Relaxed structures: NbV4Pt5

Films of NbV4Pt5 were cut with (110) or (101) faces. Each has the bulk's composition, and bare surfaces. Indices refer to the conventional cell of the ordered crystal (P4/mmm). On the tetragonal axes of the simpler crystal in which V and Nb aren't told apart, (110) is of the type {110} and (101) is of the type {501}. The in-plane lattice was held at the bulk's, and all atoms relaxed.

NbV4Pt5 (P4/mmm), relaxed in PBEsol:
{"group": "P4/mmm", "cell": {"a": 2.694, "c": 19.559}, "sites": [["Nb", "1a", 0, 0, 0], ["Pt", "1d", 0.5, 0.5, 0.5], ["Pt", "2h", 0.5, 0.5, 0.1088], ["Pt", "2h", 0.5, 0.5, 0.3039], ["V", "2g", 0, 0, 0.2054], ["V", "2g", 0, 0, 0.4018]]}

The (110) surface of NbV4Pt5 (P4/mmm), 7.6 Å film, relaxed in r2SCAN:
40
Lattice="19.6878 0 0 0 3.8292 0 0 0 18.7139" pbc="T T F"
Nb 0 1.915 6.274
Pt 2.104 0 6.492
Pt 17.583 0 6.492
Pt 5.923 0 6.564
Pt 9.844 0 6.575
Pt 13.765 0 6.564
V 3.96 1.915 6.609
V 15.728 1.915 6.609
V 7.897 1.915 6.652
V 11.791 1.915 6.652
Nb 0 0 8.272
V 7.885 0 8.338
V 11.803 0 8.338
V 3.99 0 8.379
V 15.698 0 8.379
Pt 2.068 1.915 8.392
Pt 5.933 1.915 8.408
Pt 9.844 1.915 8.416
Pt 13.755 1.915 8.408
Pt 17.62 1.915 8.392
Pt 2.068 0 10.322
Pt 5.933 0 10.306
Pt 9.844 0 10.297
Pt 13.755 0 10.306
Pt 17.62 0 10.322
V 3.99 1.915 10.335
V 15.698 1.915 10.335
Nb 0 1.915 10.442
V 7.885 1.915 10.376
V 11.803 1.915 10.376
V 3.96 0 12.105
V 7.897 0 12.062
V 11.791 0 12.062
V 15.728 0 12.105
Pt 9.844 1.915 12.139
Pt 2.104 1.915 12.222
Pt 5.923 1.915 12.15
Pt 13.765 1.915 12.15
Pt 17.583 1.915 12.222
Nb 0 0 12.44

The (110) surface of NbV4Pt5 (P4/mmm), 7.6 Å film, relaxed in PBEsol:
40
Lattice="19.5592 0 0 0 3.8093 0 0 0 18.7139" pbc="T T F"
Nb 0 1.905 6.313
Pt 2.09 0 6.51
Pt 17.469 0 6.51
Pt 5.892 0 6.582
Pt 9.78 0 6.591
Pt 13.667 0 6.582
V 3.944 1.905 6.618
V 15.615 1.905 6.618
V 7.841 1.905 6.661
V 11.718 1.905 6.661
Nb 0 0 8.291
V 3.962 0 8.381
V 7.835 0 8.351
V 11.724 0 8.351
V 15.597 0 8.381
Pt 2.053 1.905 8.394
Pt 5.895 1.905 8.414
Pt 9.78 1.905 8.418
Pt 13.664 1.905 8.414
Pt 17.506 1.905 8.394
Pt 2.053 0 10.32
Pt 5.895 0 10.3
Pt 9.78 0 10.296
Pt 13.664 0 10.3
Pt 17.506 0 10.32
V 3.962 1.905 10.333
V 15.597 1.905 10.333
Nb 0 1.905 10.423
V 7.835 1.905 10.363
V 11.724 1.905 10.363
V 3.944 0 12.096
V 7.841 0 12.053
V 11.718 0 12.053
V 15.615 0 12.096
Pt 5.892 1.905 12.132
Pt 9.78 1.905 12.123
Pt 13.667 1.905 12.132
Pt 2.09 1.905 12.204
Pt 17.469 1.905 12.204
Nb 0 0 12.401

The (101) surface of NbV4Pt5 (P4/mmm), 10.7 Å film, relaxed in r2SCAN:
40
Lattice="19.8731 0 0 0 2.7076 0 0 0 23.1495" pbc="T T F"
V 11.45 0 6.524
Pt 2.334 1.354 6.773
Pt 5.42 1.354 6.867
V 15.54 0 7.206
Pt 9.409 1.354 7.381
Nb 19.868 0 7.615
Pt 13.364 1.354 7.717
V 7.197 0 8.159
Pt 17.471 1.354 8.345
V 3.884 0 8.489
V 11.121 0 8.839
Pt 1.726 1.354 9.376
V 15.146 0 9.508
Pt 5.832 1.354 10.018
Pt 8.743 1.354 10.108
Nb 19.148 0 10.234
Pt 12.907 1.354 10.439
V 3.546 0 10.947
Pt 16.77 1.354 11.153
V 10.754 0 11.315
V 7.27 0 11.835
Pt 1.254 1.354 11.997
V 14.478 0 12.202
Pt 5.117 1.354 12.711
Nb 18.749 0 12.915
Pt 9.281 1.354 13.042
Pt 12.191 1.354 13.132
V 2.877 0 13.641
Pt 16.298 1.354 13.773
V 6.903 0 14.31
V 14.139 0 14.661
Pt 0.553 1.354 14.805
V 10.827 0 14.991
Pt 4.66 1.354 15.433
Nb 18.029 0 15.534
Pt 8.615 1.354 15.769
V 2.484 0 15.943
Pt 12.604 1.354 16.283
Pt 15.689 1.354 16.377
V 6.574 0 16.625

The (101) surface of NbV4Pt5 (P4/mmm), 10.7 Å film, relaxed in PBEsol:
40
Lattice="19.7438 0 0 0 2.6936 0 0 0 23.1495" pbc="T T F"
Pt 2.128 1.347 6.635
V 11.469 0 6.695
Pt 5.606 1.347 7.18
V 15.379 0 7.251
Nb 19.605 0 7.531
Pt 9.489 1.347 7.566
Pt 13.294 1.347 7.963
V 3.649 0 8.299
Pt 17.295 1.347 8.366
V 7.365 0 8.591
V 11.15 0 9.089
Pt 1.564 1.347 9.262
V 15.12 0 9.585
Pt 5.373 1.347 9.848
Nb 18.99 0 10.212
Pt 9.008 1.347 10.239
Pt 12.936 1.347 10.668
V 3.255 0 10.885
Pt 16.739 1.347 11.227
V 7.054 0 11.457
V 10.852 0 11.692
Pt 1.168 1.347 11.923
V 14.651 0 12.264
Pt 4.97 1.347 12.482
Nb 18.66 0 12.937
Pt 8.899 1.347 12.91
Pt 12.534 1.347 13.302
V 2.787 0 13.565
Pt 16.342 1.347 13.887
V 6.757 0 14.061
V 10.541 0 14.559
Pt 0.612 1.347 14.783
V 14.258 0 14.851
Pt 4.612 1.347 15.187
Nb 18.045 0 15.618
Pt 8.417 1.347 15.583
V 2.527 0 15.898
Pt 12.301 1.347 15.97
V 6.437 0 16.455
Pt 15.778 1.347 16.514
